Relaxed structures: In2GaP2As

In In2GaP2As, one P atom in 12 (site 2 of 4) was replaced by Si, Ge or Sb. All runs used one cell of 36 atoms, in which the atoms and the lattice relaxed.

In2GaP2As (Cm), relaxed in r2SCAN:
{"group": "Cm", "cell": {"a": 17.969, "b": 4.111, "c": 8.235, "beta": 103.21}, "sites": [["As", "2a", 0.2541, 0.5, 0.1353], ["As", "2a", 0.4152, 0, 0.4452], ["Ga", "2a", 0.1696, 0.5, 0.3341], ["Ga", "2a", 0.333, 0, 0.165], ["In", "2a", 0.006, 0, 0.4936], ["In", "2a", 0.1646, 0.5, 0.8339], ["In", "2a", 0.3298, 0, 0.6656], ["In", "2a", 0.498, 0.5, 0.0094], ["P", "2a", 0.0799, 0, 0.7947], ["P", "2a", 0.0952, 0, 0.2927], ["P", "2a", 0.2438, 0.5, 0.613], ["P", "2a", 0.4106, 0, 0.9676]]}

In2GaP2As (Cm), relaxed in PBEsol:
{"group": "Cm", "cell": {"a": 17.897, "b": 4.097, "c": 8.201, "beta": 103.23}, "sites": [["As", "2a", 0.2541, 0.5, 0.1352], ["As", "2a", 0.4153, 0, 0.4456], ["Ga", "2a", 0.1694, 0.5, 0.334], ["Ga", "2a", 0.3331, 0, 0.1646], ["In", "2a", 0.0062, 0, 0.4937], ["In", "2a", 0.1645, 0.5, 0.8338], ["In", "2a", 0.3298, 0, 0.6658], ["In", "2a", 0.4979, 0.5, 0.0093], ["P", "2a", 0.0799, 0, 0.7949], ["P", "2a", 0.0952, 0, 0.2925], ["P", "2a", 0.2438, 0.5, 0.6133], ["P", "2a", 0.4109, 0, 0.9672]]}

Si substituting for P (site 2 of 4) in In2GaP2As (Cm), 1 in 12, relaxed in r2SCAN:
36
Lattice="-1.8951 4.1073 8.041 -9.0109 6.1505 0.0031 -9.0143 -6.1555 -0.0058" pbc="T T T"
P -7.44 -0.002 0.246
P -7.44 4.098 0.241
P -7.461 -4.104 0.259
In -12.306 0.008 1.348
In -3.288 2.055 1.343
In -12.305 4.088 1.348
P -1.831 0.004 1.63
Si -10.821 2.046 1.644
P -10.845 -2.057 1.66
In -6.606 0.012 2.686
In -15.587 2.049 2.688
In -6.602 4.093 2.681
P -14.158 -0.019 3.118
P -5.131 2.052 3.111
P -14.157 4.118 3.115
In -10.08 6.142 4.044
In -10.083 -2.041 4.071
In -10.125 2.056 4.072
As -17.548 2.045 4.447
As -8.535 0.016 4.479
As -8.531 4.09 4.473
Ga -4.311 2.044 5.349
Ga -13.331 0.001 5.352
Ga -13.332 4.112 5.353
P -12.067 -2.053 5.682
P -12.078 2.055 5.72
P -12.046 6.15 5.662
Ga -7.577 0.001 6.725
Ga -16.592 2.054 6.695
Ga -7.571 4.106 6.714
As -6.209 2.056 6.944
As -15.227 4.095 6.952
As -6.209 6.16 6.958
In -10.85 -2.055 7.957
In -10.855 2.062 7.985
In -10.854 6.155 7.965

Si substituting for P (site 2 of 4) in In2GaP2As (Cm), 1 in 12, relaxed in PBEsol:
36
Lattice="-1.8885 4.0923 8.0089 -8.9762 6.1304 0.0028 -8.9754 -6.1292 -0.0058" pbc="T T T"
P -7.413 0.002 0.247
P -7.416 4.084 0.242
P -7.433 -4.086 0.261
In -12.255 0.01 1.344
In -3.272 2.049 1.339
In -12.258 4.076 1.341
P -1.826 0.003 1.619
Si -10.777 2.044 1.636
P -10.799 -2.043 1.654
In -6.58 0.014 2.674
In -15.523 2.047 2.674
In -6.576 4.078 2.668
P -14.1 -0.014 3.102
P -5.109 2.046 3.096
P -14.1 4.109 3.099
In -10.044 6.12 4.021
In -10.042 -2.028 4.055
In -10.089 2.05 4.056
As -17.479 2.043 4.426
As -8.501 0.022 4.462
As -8.499 4.077 4.452
Ga -13.272 0.006 5.33
Ga -4.29 2.037 5.328
Ga -13.276 4.1 5.33
P -11.996 6.132 5.639
P -12.016 -2.041 5.66
P -12.028 2.053 5.7
Ga -7.545 0.002 6.703
Ga -16.525 2.051 6.67
Ga -7.541 4.092 6.688
As -6.184 2.051 6.918
As -15.164 4.084 6.927
As -6.184 6.139 6.933
In -10.805 -2.045 7.924
In -10.81 6.133 7.928
In -10.81 2.058 7.955

Ge substituting for P (site 2 of 4) in In2GaP2As (Cm), 1 in 12, relaxed in r2SCAN:
36
Lattice="-1.8978 4.1101 8.0475 -9.0168 6.1538 0.0052 -9.0222 -6.1616 -0.0037" pbc="T T T"
P -7.44 -0.008 0.246
P -7.438 4.105 0.24
P -7.468 -4.108 0.261
In -3.29 2.057 1.345
In -12.332 -0.012 1.353
In -12.33 4.108 1.35
P -1.831 0.006 1.628
Ge -10.82 2.044 1.646
P -10.853 -2.062 1.668
In -6.614 0.014 2.691
In -15.601 2.048 2.693
In -6.61 4.092 2.685
P -14.177 -0.023 3.128
P -5.135 2.052 3.114
P -14.173 4.119 3.124
In -10.086 6.146 4.044
In -10.091 -2.045 4.08
In -10.128 2.057 4.108
As -8.543 0.012 4.486
As -17.564 2.043 4.453
As -8.538 4.095 4.479
Ga -13.345 -0.003 5.362
Ga -4.314 2.045 5.353
Ga -13.343 4.114 5.361
P -12.078 -2.057 5.688
P -12.095 2.054 5.734
P -12.053 6.153 5.66
Ga -7.585 -0.001 6.733
Ga -16.603 2.055 6.7
Ga -7.573 4.109 6.72
As -6.215 2.055 6.946
As -15.24 4.097 6.957
As -6.214 6.164 6.967
In -10.84 6.159 7.95
In -10.86 -2.059 7.962
In -10.867 2.063 7.998

Ge substituting for P (site 2 of 4) in In2GaP2As (Cm), 1 in 12, relaxed in PBEsol:
36
Lattice="-1.8918 4.0952 8.0154 -8.982 6.1322 0.0063 -8.986 -6.138 -0.0025" pbc="T T T"
P -7.414 -0.007 0.248
P -7.413 4.09 0.242
P -7.443 -4.092 0.264
In -3.273 2.05 1.343
In -12.284 4.095 1.347
In -12.284 -0.013 1.352
P -1.826 0.004 1.617
Ge -10.775 2.04 1.638
P -10.81 -2.051 1.664
In -6.589 0.016 2.68
In -15.54 2.043 2.682
In -6.585 4.076 2.673
P -14.123 -0.022 3.114
P -5.114 2.045 3.099
P -14.12 4.107 3.111
In -10.05 6.122 4.022
In -10.053 -2.034 4.065
In -10.096 2.05 4.096
As -17.498 2.037 4.434
As -8.51 0.016 4.469
As -8.507 4.079 4.46
Ga -13.29 -0.002 5.342
Ga -4.293 2.037 5.332
Ga -13.289 4.101 5.341
P -12.004 6.132 5.638
P -12.03 -2.048 5.668
P -12.05 2.049 5.717
Ga -7.556 -0.001 6.712
Ga -16.538 2.049 6.676
Ga -7.544 4.094 6.696
As -6.191 2.048 6.92
As -15.18 4.083 6.935
As -6.19 6.143 6.943
In -10.817 -2.05 7.931
In -10.794 6.137 7.913
In -10.825 2.057 7.969

Sb substituting for P (site 2 of 4) in In2GaP2As (Cm), 1 in 12, relaxed in r2SCAN:
36
Lattice="-1.9023 4.1354 8.0693 -9.0324 6.2035 0.0006 -9.0323 -6.2033 0.001" pbc="T T T"
P -7.435 -0.022 0.248
P -7.434 4.159 0.233
P -7.481 -4.136 0.266
In -12.423 -0.142 1.339
In -3.29 2.076 1.344
In -12.43 4.268 1.318
P -1.836 0.03 1.618
P -10.863 -2.098 1.693
Sb -10.842 2.067 1.663
In -6.625 0.024 2.715
In -15.628 2.068 2.696
In -6.625 4.112 2.703
P -14.222 -0.025 3.147
P -5.145 2.068 3.12
P -14.218 4.16 3.14
In -10.106 6.204 4.026
In -10.103 -2.069 4.107
In -10.064 2.067 4.287
As -8.545 -0.019 4.526
As -17.596 2.059 4.457
As -8.555 4.163 4.499
Ga -13.37 -0.009 5.382
Ga -4.323 2.066 5.364
Ga -13.355 4.146 5.372
P -12.098 -2.07 5.706
P -12.075 6.206 5.65
P -12.127 2.067 5.77
Ga -16.622 2.074 6.698
Ga -7.574 4.147 6.726
Ga -7.591 -0.017 6.765
As -6.243 2.075 6.939
As -15.263 4.118 6.96
As -6.226 6.214 6.987
In -10.736 6.203 7.854
In -10.874 -2.072 7.979
In -10.889 2.073 8.034

Sb substituting for P (site 2 of 4) in In2GaP2As (Cm), 1 in 12, relaxed in PBEsol:
36
Lattice="-1.896 4.1212 8.0345 -8.9951 6.1823 0.0022 -8.9948 -6.182 0.0027" pbc="T T T"
P -7.408 -0.023 0.25
P -7.406 4.145 0.236
P -7.456 -4.121 0.268
In -12.371 -0.143 1.338
In -3.273 2.07 1.341
In -12.38 4.254 1.315
P -1.83 0.029 1.607
P -10.817 -2.089 1.688
Sb -10.796 2.061 1.657
In -6.597 0.025 2.701
In -15.563 2.062 2.685
In -6.597 4.096 2.69
P -14.166 -0.025 3.133
P -5.122 2.061 3.105
P -14.161 4.147 3.126
In -10.069 6.182 4.007
In -10.064 -2.061 4.092
In -10.026 2.06 4.275
As -17.525 2.051 4.437
As -8.511 -0.019 4.505
As -8.522 4.149 4.478
Ga -4.301 2.059 5.343
Ga -13.312 -0.009 5.361
Ga -13.296 4.132 5.351
P -12.024 6.185 5.629
P -12.049 -2.063 5.684
P -12.081 2.06 5.75
Ga -7.561 -0.018 6.742
Ga -16.554 2.067 6.674
Ga -7.543 4.133 6.701
As -6.219 2.066 6.908
As -15.2 4.104 6.933
As -6.201 6.194 6.96
In -10.689 6.182 7.82
In -10.83 -2.066 7.946
In -10.845 2.066 8.002
